Relaxed structures: Nb

In pure Nb, one Nb atom in 32 was replaced by Cr or Pt. All runs used one cell of 32 atoms, in which the atoms and the lattice relaxed.

Cr substituting for Nb in Nb (Im-3m), 1 in 32, relaxed in r2SCAN (our DFT code):
{"group": "Fm-3m", "cell": {"a": 13.166}, "sites": [["Cr", "4a", 0, 0, 0], ["Nb", "4b", 0, 0, 0.5], ["Nb", "8c", 0.25, 0.25, 0.25], ["Nb", "24d", 0, 0.25, 0.25], ["Nb", "24e", 0, 0, 0.2508], ["Nb", "32f", 0.1211, 0.1211, 0.1211], ["Nb", "32f", 0.1263, 0.1263, 0.3737]]}

Cr substituting for Nb in Nb (Im-3m), 1 in 32, relaxed in PBEsol (our DFT code):
{"group": "Fm-3m", "cell": {"a": 13.042}, "sites": [["Cr", "4a", 0, 0, 0], ["Nb", "4b", 0, 0, 0.5], ["Nb", "8c", 0.25, 0.25, 0.25], ["Nb", "24d", 0, 0.25, 0.25], ["Nb", "24e", 0, 0, 0.2501], ["Nb", "32f", 0.1216, 0.1216, 0.1216], ["Nb", "32f", 0.126, 0.126, 0.374]]}

Cr substituting for Nb in Nb (Im-3m), 1 in 32, relaxed in BEEF-vdW (VASP):
{"group": "Fm-3m", "cell": {"a": 13.211}, "sites": [["Cr", "4a", 0, 0, 0], ["Nb", "4b", 0, 0, 0.5], ["Nb", "8c", 0.25, 0.25, 0.25], ["Nb", "24d", 0, 0.25, 0.25], ["Nb", "24e", 0, 0, 0.2506], ["Nb", "32f", 0.1215, 0.1215, 0.1215], ["Nb", "32f", 0.1261, 0.1261, 0.3739]]}

Cr substituting for Nb in Nb (Im-3m), 1 in 32, relaxed in HSE06 (our DFT code):
{"group": "Fm-3m", "cell": {"a": 13.116}, "sites": [["Cr", "4a", 0, 0, 0], ["Nb", "4b", 0, 0, 0.5], ["Nb", "8c", 0.25, 0.25, 0.25], ["Nb", "24d", 0, 0.25, 0.25], ["Nb", "24e", 0, 0, 0.2529], ["Nb", "32f", 0.1198, 0.1198, 0.1198], ["Nb", "32f", 0.1271, 0.1271, 0.3729]]}

Pt substituting for Nb in Nb (Im-3m), 1 in 32, relaxed in r2SCAN (our DFT code):
{"group": "Fm-3m", "cell": {"a": 13.178}, "sites": [["Nb", "4b", 0, 0, 0.5], ["Nb", "8c", 0.25, 0.25, 0.25], ["Nb", "24d", 0, 0.25, 0.25], ["Nb", "24e", 0, 0, 0.2497], ["Nb", "32f", 0.1249, 0.1249, 0.1249], ["Nb", "32f", 0.1254, 0.1254, 0.3746], ["Pt", "4a", 0, 0, 0]]}

Pt substituting for Nb in Nb (Im-3m), 1 in 32, relaxed in PBEsol (our DFT code):
{"group": "Fm-3m", "cell": {"a": 13.057}, "sites": [["Nb", "4b", 0, 0, 0.5], ["Nb", "8c", 0.25, 0.25, 0.25], ["Nb", "24d", 0, 0.25, 0.25], ["Nb", "24e", 0, 0, 0.249], ["Nb", "32f", 0.1249, 0.1249, 0.1249], ["Nb", "32f", 0.1254, 0.1254, 0.3746], ["Pt", "4a", 0, 0, 0]]}

Pt substituting for Nb in Nb (Im-3m), 1 in 32, relaxed in BEEF-vdW (VASP):
{"group": "Fm-3m", "cell": {"a": 13.227}, "sites": [["Nb", "4b", 0, 0, 0.5], ["Nb", "8c", 0.25, 0.25, 0.25], ["Nb", "24d", 0, 0.25, 0.25], ["Nb", "24e", 0, 0, 0.2497], ["Nb", "32f", 0.1251, 0.1251, 0.1251], ["Nb", "32f", 0.1254, 0.1254, 0.3746], ["Pt", "4a", 0, 0, 0]]}

Pt substituting for Nb in Nb (Im-3m), 1 in 32, relaxed in HSE06 (our DFT code):
{"group": "Fm-3m", "cell": {"a": 13.128}, "sites": [["Nb", "4b", 0, 0, 0.5], ["Nb", "8c", 0.25, 0.25, 0.25], ["Nb", "24d", 0, 0.25, 0.25], ["Nb", "24e", 0, 0, 0.2511], ["Nb", "32f", 0.1251, 0.1251, 0.1251], ["Nb", "32f", 0.1254, 0.1254, 0.3746], ["Pt", "4a", 0, 0, 0]]}
